Relaxed structures: Pb2ZrTiO6

The crystal structure of Pb2ZrTiO6 was changed from R3m to Cmmm or P4mm. The composition was held, and the atoms and the lattice relaxed within each structure's symmetry.

Pb2ZrTiO6 (R3m), relaxed in PBE:
{"group": "R3m", "cell": {"a": 5.777, "c": 14.396}, "sites": [["O", "9b", 0.0012, 0.5006, 0.2437], ["O", "9b", 0.1758, 0.3517, 0.082], ["Pb", "3a", 0, 0, 0.2835], ["Pb", "3a", 0, 0, 0.7807], ["Ti", "3a", 0, 0, 0.5136], ["Zr", "3a", 0, 0, 0.0131]]}

Pb2ZrTiO6 (P4/mmm), unstable to distortion according to a learned potential, relaxed in PBE:
{"group": "P4/mmm", "cell": {"a": 5.746, "c": 4.106}, "sites": [["O", "1a", 0, 0, 0], ["O", "1c", 0.5, 0.5, 0], ["O", "4k", 0.2582, 0.2582, 0.5], ["Pb", "2f", 0, 0.5, 0], ["Ti", "1d", 0.5, 0.5, 0.5], ["Zr", "1b", 0, 0, 0.5]]}
